ScAg5 (P4/mmm)

This crystal was modelled from ZrAg5 (P4/mmm) by replacing Zr by Sc.

Structure relaxed by r2SCAN in our DFT code. Relaxed separately: PBEsol (our DFT code).

Computing times, on virtual CPUs of a shared AMD EPYC server
Method | k-points | One run
r2SCAN (our DFT code) | 14×14×3 | 73 s on 1 CPU
PBEsol (our DFT code) | 14×14×3 | 48 s on 1 CPU
SCAN (VASP) | 14×14×3 | not given
HSE06 (our DFT code) | 11×11×3 | 69 s on 6 CPUs
HISS (our DFT code) | 11×11×3 | 37 s on 6 CPUs
One run is the wall time to compute the 6-atom cell from scratch, at fixed geometry with those k-points, plus any analysis of its bands, orbitals and charges, which differs between methods.

The cell's proportions changed by 56% as it relaxed. The plasma energy is the unscreened one, from the bands' slopes on the Fermi surface, which was sampled on a fine grid of its own, and not on the k-mesh. It is not the plasmon's energy, which is shifted by transitions between bands. Among metals that have been measured, Drude fits to optical data mostly come within 10% of such values for simple and noble metals. They are up to about 40% lower for transition metals and their compounds, and lower still for strongly correlated ones. The mean over directions is a root mean square. The product ρλ of resistivity and mean free path follows from the Fermi surface alone, which was sampled on a fine grid of its own, and not on the k-mesh. It assumes one mean free path λ for all electrons, and gives neither ρ nor λ by itself. The smaller it is, the less resistivity a thin film's or wire's surfaces add. As a guide to real films it is rough: among metals that have been measured, fits to resistivity against thickness match it for some, and are larger for most, at times tenfold. The mean over directions is a harmonic one.

The crystal is tetragonal, P4/mmm (No. 123), with a = 3.435 Å, c = 9.216 Å. Its sites are Sc 1a (0, 0, 0); Ag 1d (1/2, 1/2, 1/2), 2g (0, 0, 0.337), 2h (1/2, 1/2, 0.175).

At 0 K, PBEsol finds almost no stiffness against one strain, though PBEsol in the program VASP finds no imaginary vibration at the zone centre.

Property | r2SCAN | PBEsol
Formation energy (eV/atom) | −0.101 | −0.115
Volume per atom (Å³) | 18.13 | 17.51
Drude plasma energy (mean over directions), in eV | 5.61 | 5.56
Resistivity times mean free path, ρλ (mean over directions), in 10⁻¹⁶ Ω m² | 11.7 | 11.4

It has no band gap in r2SCAN. It has none in HSE06 or HISS either. VdW-DF2 in the program VASP disagrees on the volume per atom, giving 20.55 Å³.